Relaxed structures: TiHfCN

One point defect at a time was put into TiHfCN: C vacancy (next to 2 Hf and 4 Ti); C vacancy (next to 4 Hf and 2 Ti); N vacancy (next to 4 Hf and 2 Ti). The perfect cell has 32 atoms. Its lattice was held, and the atoms relaxed.

TiHfCN (I-4m2), relaxed in PBEsol (VASP):
{"group": "I-4m2", "cell": {"a": 4.419, "c": 8.857}, "sites": [["C", "2b", 0, 0, 0.5], ["C", "2d", 0, 0.5, 0.75], ["Hf", "4e", 0, 0, 0.249], ["N", "2a", 0, 0, 0], ["N", "2c", 0, 0.5, 0.25], ["Ti", "4f", 0, 0.5, 0.5058]]}

A neutral C vacancy (next to 2 Hf and 4 Ti) in TiHfCN (I-4m2), 32-atom cell, relaxed in r2SCAN (VASP):
{"group": "I-42m", "cell": {"a": 6.289, "c": 17.842}, "sites": [["C", "2b", 0, 0, 0.5], ["C", "4d", 0, 0.5, 0.25], ["C", "8i", 0.249, 0.249, 0.1234], ["Hf", "4e", 0, 0, 0.1296], ["Hf", "4e", 0, 0, 0.3719], ["Hf", "8h", 0, 0.5, 0.1239], ["N", "4c", 0, 0.5, 0], ["N", "4e", 0, 0, 0.2484], ["N", "8i", 0.2484, 0.2484, 0.8762], ["Ti", "8i", 0.236, 0.236, 0.5025], ["Ti", "8i", 0.2491, 0.2491, 0.7474]]}

A neutral C vacancy (next to 2 Hf and 4 Ti) in TiHfCN (I-4m2), 32-atom cell, relaxed in PBEsol (VASP):
{"group": "I-42m", "cell": {"a": 6.25, "c": 17.715}, "sites": [["C", "2b", 0, 0, 0.5], ["C", "4d", 0, 0.5, 0.25], ["C", "8i", 0.249, 0.249, 0.1233], ["Hf", "4e", 0, 0, 0.1295], ["Hf", "4e", 0, 0, 0.3718], ["Hf", "8h", 0, 0.5, 0.1237], ["N", "4c", 0, 0.5, 0], ["N", "4e", 0, 0, 0.2484], ["N", "8i", 0.2485, 0.2485, 0.8762], ["Ti", "8i", 0.2359, 0.2359, 0.5021], ["Ti", "8i", 0.2493, 0.2493, 0.748]]}

A neutral C vacancy (next to 4 Hf and 2 Ti) in TiHfCN (I-4m2), 32-atom cell, relaxed in r2SCAN (VASP):
{"group": "I-42m", "cell": {"a": 6.289, "c": 17.842}, "sites": [["C", "2a", 0, 0, 0], ["C", "4d", 0, 0.5, 0.25], ["C", "8i", 0.2473, 0.2473, 0.3758], ["Hf", "8i", 0.2459, 0.2459, 0.0005], ["Hf", "8i", 0.25, 0.25, 0.7495], ["N", "4c", 0, 0.5, 0], ["N", "4e", 0, 0, 0.2503], ["N", "8i", 0.2479, 0.2479, 0.6249], ["Ti", "4e", 0, 0, 0.1246], ["Ti", "4e", 0, 0, 0.3685], ["Ti", "8h", 0, 0.5, 0.1276]]}

A neutral C vacancy (next to 4 Hf and 2 Ti) in TiHfCN (I-4m2), 32-atom cell, relaxed in PBEsol (VASP):
{"group": "I-42m", "cell": {"a": 6.25, "c": 17.715}, "sites": [["C", "2a", 0, 0, 0], ["C", "4d", 0, 0.5, 0.25], ["C", "8i", 0.2473, 0.2473, 0.3758], ["Hf", "8i", 0.2461, 0.2461, 0.0008], ["Hf", "8i", 0.25, 0.25, 0.2492], ["N", "4c", 0, 0.5, 0], ["N", "4e", 0, 0, 0.2501], ["N", "8i", 0.2477, 0.2477, 0.6248], ["Ti", "4e", 0, 0, 0.1252], ["Ti", "4e", 0, 0, 0.3679], ["Ti", "8h", 0, 0.5, 0.127]]}

A neutral N vacancy (next to 4 Hf and 2 Ti) in TiHfCN (I-4m2), 32-atom cell, relaxed in r2SCAN (VASP):
{"group": "I-42m", "cell": {"a": 6.289, "c": 17.842}, "sites": [["C", "4c", 0, 0.5, 0], ["C", "4e", 0, 0, 0.2504], ["C", "8i", 0.2486, 0.2486, 0.6246], ["Hf", "8i", 0.2444, 0.2444, 0.9992], ["Hf", "8i", 0.25, 0.25, 0.7502], ["N", "2a", 0, 0, 0], ["N", "4d", 0, 0.5, 0.25], ["N", "8i", 0.2488, 0.2488, 0.3748], ["Ti", "4e", 0, 0, 0.128], ["Ti", "4e", 0, 0, 0.3684], ["Ti", "8h", 0, 0.5, 0.1205]]}

A neutral N vacancy (next to 4 Hf and 2 Ti) in TiHfCN (I-4m2), 32-atom cell, relaxed in PBEsol (VASP):
{"group": "I-42m", "cell": {"a": 6.25, "c": 17.715}, "sites": [["C", "4c", 0, 0.5, 0], ["C", "4e", 0, 0, 0.2503], ["C", "8i", 0.2484, 0.2484, 0.6246], ["Hf", "8i", 0.2447, 0.2447, 0.999], ["Hf", "8i", 0.25, 0.25, 0.7505], ["N", "2a", 0, 0, 0], ["N", "4d", 0, 0.5, 0.25], ["N", "8i", 0.2485, 0.2485, 0.3748], ["Ti", "4e", 0, 0, 0.1276], ["Ti", "4e", 0, 0, 0.3683], ["Ti", "8h", 0, 0.5, 0.1211]]}
